Relaxed structures: W3MoSe6Te2

In W3MoSe6Te2, one Se atom in 12 (site 3 of 3) was replaced by P or As. All runs used one cell of 24 atoms, in which the atoms and the lattice relaxed.

W3MoSe6Te2 (Pmm2), relaxed in PBE+D3(BJ) (VASP):
{"group": "Pmm2", "cell": {"a": 3.337, "b": 13.107, "c": 5.764}, "sites": [["Mo", "1d", 0.5, 0.5, 0.6751], ["Se", "2g", 0, 0.127, 0.167], ["Se", "2g", 0, 0.371, 0.8302], ["Se", "2h", 0.5, 0.1275, 0.6687], ["Te", "2h", 0.5, 0.3582, 0.3346], ["W", "1a", 0, 0, 0.8336], ["W", "1b", 0, 0.5, 0.1552], ["W", "1c", 0.5, 0, 0.3351]]}

P substituting for Se (site 3 of 3) in W3MoSe6Te2 (Pmm2), 1 in 12, spin-polarized, relaxed in PBE+D3(BJ) (VASP):
24
Lattice="-3.3294 0.002 -5.7585 3.3294 0.002 -5.7585 0 -12.9891 0.0045" pbc="T T T"
Se 0 -11.302 -10.551
W 0 -6.532 -10.615
Se 0 -1.638 -10.558
Se -1.655 -11.288 -7.657
Se 1.655 -11.288 -7.657
Se -1.668 -1.65 -7.67
Se 1.668 -1.65 -7.67
Mo -1.623 -6.536 -7.61
Mo 1.623 -6.536 -7.61
W 0 -12.971 -6.714
P 0 -8.085 -6.733
Se 0 -4.79 -6.731
W 0 -6.539 -4.903
Se 0 -11.301 -4.803
Se 0 -1.643 -4.795
W -1.663 -12.961 -3.824
W 1.663 -12.961 -3.824
Te -1.658 -8.384 -3.824
Te 1.658 -8.384 -3.824
Te -1.666 -4.672 -3.831
Te 1.666 -4.672 -3.831
W 0 -12.96 -0.957
Se 0 -8.21 -0.984
Se 0 -4.848 -0.965

As substituting for Se (site 3 of 3) in W3MoSe6Te2 (Pmm2), 1 in 12, spin-polarized, relaxed in PBE+D3(BJ) (VASP):
24
Lattice="-3.325 0.0004 -5.7597 3.325 0.0004 -5.7597 0 -13.0857 0.0009" pbc="T T T"
Se 0 -11.409 -10.561
W 0 -6.553 -10.599
Se 0 -1.654 -10.562
Se -1.661 -11.398 -7.669
Se 1.661 -11.398 -7.669
Se -1.663 -1.663 -7.672
Se 1.663 -1.663 -7.672
Mo -1.615 -6.544 -7.623
Mo 1.615 -6.544 -7.623
W 0 -13.074 -6.721
As 0 -8.332 -6.733
Se 0 -4.826 -6.735
W 0 -6.554 -4.9
Se 0 -11.407 -4.802
Se 0 -1.654 -4.802
W -1.662 -13.074 -3.83
W 1.662 -13.074 -3.83
Te -1.659 -8.416 -3.828
Te 1.659 -8.416 -3.828
Te -1.658 -4.682 -3.83
Te 1.658 -4.682 -3.83
W 0 -13.074 -0.961
Se 0 -8.218 -0.975
Se 0 -4.88 -0.967
